Relaxed structures: Nb2NiSi2

In Nb2NiSi2, every Ni atom was replaced by Co, Cu or Pt. Each began in the structure of Nb2NiSi2, and the atoms and the lattice relaxed within its symmetry.

Nb2NiSi2 (Immm), relaxed in LDA (VASP):
{"group": "Immm", "cell": {"a": 3.594, "b": 5.014, "c": 7.675}, "sites": [["Nb", "4i", 0, 0, 0.2993], ["Ni", "2b", 0, 0.5, 0.5], ["Si", "4g", 0, 0.2642, 0]]}

Nb2NiSi2 (Immm), relaxed in SCAN (VASP):
{"group": "Immm", "cell": {"a": 3.612, "b": 5.042, "c": 7.751}, "sites": [["Nb", "4i", 0, 0, 0.299], ["Ni", "2b", 0, 0.5, 0.5], ["Si", "4g", 0, 0.2641, 0]]}

Nb2NiSi2 (Immm), relaxed in MS-PBEl (VASP):
{"group": "Immm", "cell": {"a": 3.624, "b": 5.049, "c": 7.719}, "sites": [["Nb", "4i", 0, 0, 0.2992], ["Ni", "2b", 0, 0.5, 0.5], ["Si", "4g", 0, 0.2649, 0]]}

Nb2NiSi2 (Immm), relaxed in HISS (our DFT code):
{"group": "Immm", "cell": {"a": 3.598, "b": 5.002, "c": 7.699}, "sites": [["Nb", "4i", 0, 0, 0.3002], ["Ni", "2b", 0, 0.5, 0.5], ["Si", "4g", 0, 0.2633, 0]]}

Nb2CoSi2 (Immm), relaxed in PBEsol (our DFT code):
{"group": "Immm", "cell": {"a": 3.576, "b": 5.014, "c": 7.734}, "sites": [["Co", "2b", 0, 0.5, 0.5], ["Nb", "4i", 0, 0, 0.2983], ["Si", "4g", 0, 0.2639, 0]]}

Nb2CoSi2 (Immm), relaxed in MS-PBEl (VASP):
{"group": "Immm", "cell": {"a": 3.587, "b": 5.032, "c": 7.762}, "sites": [["Co", "2b", 0, 0.5, 0.5], ["Nb", "4i", 0, 0, 0.2978], ["Si", "4g", 0, 0.2642, 0]]}

Nb2CoSi2 (Immm), relaxed in HISS (our DFT code):
{"group": "Immm", "cell": {"a": 3.541, "b": 4.989, "c": 7.738}, "sites": [["Co", "2b", 0, 0.5, 0.5], ["Nb", "4i", 0, 0, 0.2983], ["Si", "4g", 0, 0.263, 0]]}

Nb2CuSi2 (Immm), relaxed in MS-PBEl (VASP):
{"group": "Immm", "cell": {"a": 3.686, "b": 5.168, "c": 7.61}, "sites": [["Cu", "2b", 0, 0.5, 0.5], ["Nb", "4i", 0, 0, 0.2998], ["Si", "4g", 0, 0.2693, 0]]}

Nb2CuSi2 (Immm), relaxed in HISS (our DFT code):
{"group": "Immm", "cell": {"a": 3.69, "b": 5.122, "c": 7.569}, "sites": [["Cu", "2b", 0, 0.5, 0.5], ["Nb", "4i", 0, 0, 0.3013], ["Si", "4g", 0, 0.268, 0]]}

Nb2CuSi2 (Immm), relaxed in HSE06 (our DFT code):
{"group": "Immm", "cell": {"a": 3.698, "b": 5.156, "c": 7.582}, "sites": [["Cu", "2b", 0, 0.5, 0.5], ["Nb", "4i", 0, 0, 0.3009], ["Si", "4g", 0, 0.2688, 0]]}

Nb2PtSi2 (Immm), relaxed in LDA (VASP):
{"group": "Immm", "cell": {"a": 3.753, "b": 5.197, "c": 7.683}, "sites": [["Nb", "4i", 0, 0, 0.3013], ["Pt", "2b", 0, 0.5, 0.5], ["Si", "4g", 0, 0.2786, 0]]}

Nb2PtSi2 (Immm), relaxed in SCAN (VASP):
{"group": "Immm", "cell": {"a": 3.756, "b": 5.178, "c": 7.784}, "sites": [["Nb", "4i", 0, 0, 0.301], ["Pt", "2b", 0, 0.5, 0.5], ["Si", "4g", 0, 0.2763, 0]]}

Nb2PtSi2 (Immm), relaxed in MS-PBEl (VASP):
{"group": "Immm", "cell": {"a": 3.773, "b": 5.208, "c": 7.74}, "sites": [["Nb", "4i", 0, 0, 0.3012], ["Pt", "2b", 0, 0.5, 0.5], ["Si", "4g", 0, 0.2778, 0]]}

Nb2PtSi2 (Immm), relaxed in HISS (our DFT code):
{"group": "Immm", "cell": {"a": 3.74, "b": 5.193, "c": 7.718}, "sites": [["Nb", "4i", 0, 0, 0.3021], ["Pt", "2b", 0, 0.5, 0.5], ["Si", "4g", 0, 0.2786, 0]]}

Nb2PtSi2 (Immm), relaxed in HSE06 (our DFT code):
{"group": "Immm", "cell": {"a": 3.756, "b": 5.214, "c": 7.73}, "sites": [["Nb", "4i", 0, 0, 0.3021], ["Pt", "2b", 0, 0.5, 0.5], ["Si", "4g", 0, 0.2785, 0]]}

Nb2PtSi2 (Immm), held on the lattice of Nb2NiSi2, relaxed in r2SCAN (our DFT code):
{"group": "Immm", "cell": {"a": 3.627, "b": 5.039, "c": 7.734}, "sites": [["Nb", "4i", 0, 0, 0.2998], ["Pt", "2b", 0, 0.5, 0.5], ["Si", "4g", 0, 0.2805, 0]]}

Nb2PtSi2 (Immm), held on the lattice of Nb2NiSi2, relaxed in PBEsol (our DFT code):
{"group": "Immm", "cell": {"a": 3.612, "b": 5.031, "c": 7.688}, "sites": [["Nb", "4i", 0, 0, 0.2995], ["Pt", "2b", 0, 0.5, 0.5], ["Si", "4g", 0, 0.2809, 0]]}

Nb2PtSi2 (Immm), held on the lattice of Nb2NiSi2, relaxed in MS-PBEl (VASP):
{"group": "Immm", "cell": {"a": 3.624, "b": 5.049, "c": 7.719}, "sites": [["Nb", "4i", 0, 0, 0.2993], ["Pt", "2b", 0, 0.5, 0.5], ["Si", "4g", 0, 0.2806, 0]]}

Nb2PtSi2 (Immm), held on the lattice of Nb2NiSi2, relaxed in HISS (our DFT code):
{"group": "Immm", "cell": {"a": 3.598, "b": 5.003, "c": 7.698}, "sites": [["Nb", "4i", 0, 0, 0.2999], ["Pt", "2b", 0, 0.5, 0.5], ["Si", "4g", 0, 0.2806, 0]]}

Nb2PtSi2 (Immm), held on the lattice of Nb2NiSi2, relaxed in HSE06 (our DFT code):
{"group": "Immm", "cell": {"a": 3.613, "b": 5.029, "c": 7.712}, "sites": [["Nb", "4i", 0, 0, 0.3], ["Pt", "2b", 0, 0.5, 0.5], ["Si", "4g", 0, 0.2806, 0]]}
